Relaxed structures: Sc4InAl3N8

A uniaxial stress strained Sc4InAl3N8 along [100]. Positive strain is tensile. Indices refer to the conventional cell of the ordered crystal (C2/m). The atoms and the rest of the lattice relaxed, so that the only stress is the imposed one.

Sc4InAl3N8 (C2/m), -0.5% uniaxial strain along [100], relaxed in PBE:
{"group": "C2/m", "cell": {"a": 13.613, "b": 3.082, "c": 10.295, "beta": 128.51}, "sites": [["Al", "2d", 0, 0.5, 0.5], ["Al", "4i", 0.1232, 0, 0.3817], ["In", "2a", 0, 0, 0], ["N", "4i", 0.0535, 0, 0.6703], ["N", "4i", 0.0715, 0.5, 0.2148], ["N", "4i", 0.1811, 0.5, 0.5486], ["N", "4i", 0.1913, 0, 0.0656], ["Sc", "4i", 0.1215, 0.5, 0.8667], ["Sc", "4i", 0.2461, 0, 0.736]]}

Sc4InAl3N8 (C2/m), +0.5% uniaxial strain along [100], relaxed in PBE:
{"group": "C2/m", "cell": {"a": 13.75, "b": 3.074, "c": 10.304, "beta": 128.74}, "sites": [["Al", "2d", 0, 0.5, 0.5], ["Al", "4i", 0.1218, 0, 0.3813], ["In", "2a", 0, 0, 0], ["N", "4i", 0.0539, 0, 0.6706], ["N", "4i", 0.0711, 0.5, 0.2144], ["N", "4i", 0.1801, 0.5, 0.5479], ["N", "4i", 0.1914, 0, 0.0658], ["Sc", "4i", 0.1219, 0.5, 0.8669], ["Sc", "4i", 0.2464, 0, 0.736]]}

Sc4InAl3N8 (C2/m), +1% uniaxial strain along [100], relaxed in PBE:
{"group": "C2/m", "cell": {"a": 13.818, "b": 3.07, "c": 10.307, "beta": 128.84}, "sites": [["Al", "2d", 0, 0.5, 0.5], ["Al", "4i", 0.1208, 0, 0.3809], ["In", "2a", 0, 0, 0], ["N", "4i", 0.0542, 0, 0.6709], ["N", "4i", 0.071, 0.5, 0.2143], ["N", "4i", 0.1793, 0.5, 0.5474], ["N", "4i", 0.1915, 0, 0.0659], ["Sc", "4i", 0.1222, 0.5, 0.8671], ["Sc", "4i", 0.2465, 0, 0.7359]]}

Sc4InAl3N8 (C2/m), +1% uniaxial strain along [100], other dimensions held, relaxed in PBE:
{"group": "C2/m", "cell": {"a": 13.818, "b": 3.078, "c": 10.34, "beta": 128.91}, "sites": [["Al", "2d", 0, 0.5, 0.5], ["Al", "4i", 0.1211, 0, 0.3811], ["In", "2a", 0, 0, 0], ["N", "4i", 0.0542, 0, 0.6708], ["N", "4i", 0.071, 0.5, 0.2145], ["N", "4i", 0.1795, 0.5, 0.5476], ["N", "4i", 0.1914, 0, 0.0658], ["Sc", "4i", 0.1221, 0.5, 0.867], ["Sc", "4i", 0.2465, 0, 0.7359]]}
